Monoclinic SnGeSeTe from first principles

The starting structure is that of GeTe (R3m), with 1/2 of the Ge replaced by Sn and 1/2 of the Te replaced by Se in one ordered arrangement.

Method
Our DFT code relaxed the cell in PBEsol, with our DFT code's soft PAW datasets, plane waves to 420 eV, Gaussian smearing of 0.02 eV. That geometry also served for the hybrid HSE06 (VASP) and the hybrid HISS (our DFT code). A copy was also relaxed with the machine-learned potential MACE-MPA-0.

Computing times, on virtual CPUs of a shared AMD EPYC server
Method | k-points | One run
PBEsol (our DFT code) | 5×5×5 | 65 s on 1 CPU
HISS (our DFT code) | 3×3×3 | 2.3 min on 1 CPU
HSE06 (VASP) | 3×3×3 | not given
MACE-MPA-0 | n/a | under 1 s on 1 CPU
One run is the wall time to compute the 8-atom cell from scratch, at fixed geometry with those k-points, plus any analysis of its bands, orbitals and charges, which differs between methods. Semilocal runs correct the energies, forces and stresses of HISS (our DFT code) and HSE06 (VASP) for a coarse k-mesh, and a single run's time leaves them out.

Spin-orbit coupling is left out of the properties listed below, though the crystal holds Te. HISS is a doubly range-separated hybrid on PBE, with exact exchange only at middle range. The HSE06 k-mesh is coarse, which can put its gap about 0.05 eV off.

Properties
Property | Method and value
Band gap (eV) | PBEsol gives 0.11, HSE06 gives 0.30, HISS gives 0.39
Formation energy (eV/atom) | PBEsol gives −0.238, MACE-MPA-0 gives −0.253
Volume per atom (Å³) | PBEsol gives 27.03, MACE-MPA-0 gives 28.91
Bulk modulus (GPa) | PBEsol gives 40, MACE-MPA-0 gives 25
Harmonic-mean electron mass (m_e) | HISS gives 0.139
Shear modulus (GPa) | PBEsol gives 23, MACE-MPA-0 gives 12

The PBEsol gap is so narrow that the bands may be crossed or inverted.

Stability
The polar vibrations of monochalcogenides of Ge, Sn or Pb are sensitive to the pseudopotential, the basis and, with a narrow gap or none, the k-mesh. Under one functional, two programs can differ on them by tens of cm⁻¹, and even on whether the cell is stable, so a difference between methods needn't come from the functional. At 0 K, PBEsol finds no imaginary vibration at the zone centre.

Structure
The crystal is monoclinic (Cc). Its primitive cell in fractional coordinates:
a, b, c = 6.032, 6.032, 7.326 Å; α, β, γ = 114.67°, 114.67°, 88.86°
Ge 0.2616 0.9764 0.0155
Ge 0.9764 0.2616 0.5155
Se 0.5418 0.2718 0.5042
Se 0.2718 0.5418 0.0042
Sn 0.7454 0.505 0.989
Sn 0.505 0.7454 0.489
Te 0.0342 0.7897 0.5332
Te 0.7897 0.0342 0.0332

Sn has 3 Se at 2.89 to 3.14 and 3 Te at 2.98 to 3.24 Å; Ge has 3 Se at 2.59 to 3.45 and 3 Te at 2.89 to 3.15 Å.